Computed properties of RuPd3Ge4 (Pm)

RuPd3Ge4 was built from IrPd3Ge4 (Pm) by replacing Ir by Ru.

We optimised the atoms and lattice with plane-wave r2SCAN in VASP, keeping the symmetry. For comparison we relaxed it with PBEsol (VASP) and the machine-learned potential SevenNet-l3i5.

Computing times, on virtual CPUs of a shared Intel Xeon server
Method | k-points | One run
r2SCAN (VASP) | 7×11×6 | not given
r2SCAN (GPAW) | 7×11×6 | 5.8 min on 8 CPUs
PBEsol (VASP) | 7×11×6 | not given
SevenNet-l3i5 | n/a | under 1 s on 1 CPU
One run is the wall time to compute the 8-atom cell from scratch, at fixed geometry with those k-points, plus any analysis of its bands, orbitals and charges, which differs between methods.

The density of states is a broadened average over interpolated bands, and can be 20% or more from the value at the Fermi level itself.

The crystal is monoclinic (Pm). Its primitive cell in fractional coordinates:
a, b, c = 5.805, 3.343, 6.47 Å; α, β, γ = 90°, 90.06°, 90°
Ge 0.6891 0 0.2524
Ge 0.1794 0 0.631
Ge 0.8179 0.5 0.7613
Ge 0.3003 0.5 0.1175
Pd 0.5028 0 0.8811
Pd 0.9976 0.5 0.3892
Pd 0.4987 0.5 0.4919
Ru 0 0 0.9992

Formation energy (eV/atom): r2SCAN gives −0.398, PBEsol gives −0.458, SevenNet-l3i5 gives −0.412
Volume per atom (Å³): r2SCAN gives 15.70, PBEsol gives 15.39, SevenNet-l3i5 gives 16.24
Bulk modulus (GPa): SevenNet-l3i5 gives 118
Density of states at E_F (states/eV per atom): r2SCAN gives 0.34, PBEsol gives 0.34

It has no band gap in r2SCAN, and the states at the Fermi level are mainly Ru d and Pd d.

At 0 K, SevenNet-l3i5 finds a vibration that is very soft or unstable.